Crystal record: NaMnFeAs2 (Cmme)

This crystal was derived from KMnFeAs2 (Cmme; itself made from KFe2As2 by substitution) by replacing K by Na.

Method
The geometry is from PBEsol (GPAW, 550 eV cutoff) under symmetry constraints. Single-point runs followed with r2SCAN (VASP) and LDA (VASP). Values from the machine-learned potential SevenNet-0 follow a separate relaxation.

Computing times, on virtual CPUs of a shared server
Method | k-points | One run
PBEsol (GPAW) | 7×7×6 | 3.9 min on 8 CPUs
LDA (VASP) | 7×7×6 | not given
r2SCAN (VASP) | 7×7×6 | not given
SevenNet-0 | n/a | under 1 s on 1 CPU
One run is the wall time to compute the 10-atom cell from scratch, at fixed geometry with those k-points, plus any analysis of its bands, orbitals and charges, which differs between methods.

The density of states is a broadened average over interpolated bands, and can be 20% or more from the value at the Fermi level itself. The formation energy's elemental references include antiferromagnetic fcc Mn. Bulk NaMnFeAs2 was computed with parallel spins. At its relaxed geometry under PBEsol, one antiparallel start ends about 55 meV per magnetic atom higher, and no other order was tried.

Structure
data_NaMnFeAs2
_symmetry_space_group_name_H-M 'Cmme'
_symmetry_Int_Tables_number 67
_cell_length_a 5.204
_cell_length_b 12.634
_cell_length_c 5.205
_cell_angle_alpha 90
_cell_angle_beta 90
_cell_angle_gamma 90
loop_
_atom_site_label
_atom_site_fract_x
_atom_site_fract_y
_atom_site_fract_z
Na1 0 0.75 0.2495
Mn1 0.25 0 0.5
Fe1 0.25 0 0
As1 0 0.1167 0.2476

Properties
Property | Method and value
Formation energy (eV/atom) | PBEsol gives −0.235, SevenNet-0 gives −0.272
Spin moment per atom (μB) | PBEsol gives 0.60, r2SCAN gives 0.81, LDA gives 0.53
Volume per atom (Å³) | PBEsol gives 17.11, SevenNet-0 gives 18.18
Bulk modulus (GPa) | SevenNet-0 gives 44
Density of states within 0.4 eV of E_F (states/eV per atom) | PBEsol gives 0.70, r2SCAN gives 0.55, LDA gives 0.79

It has no band gap in PBEsol, and the states at the Fermi level are mainly Mn d and Fe d.

Stability
At 0 K, SevenNet-0 finds a vibration that is very soft or unstable.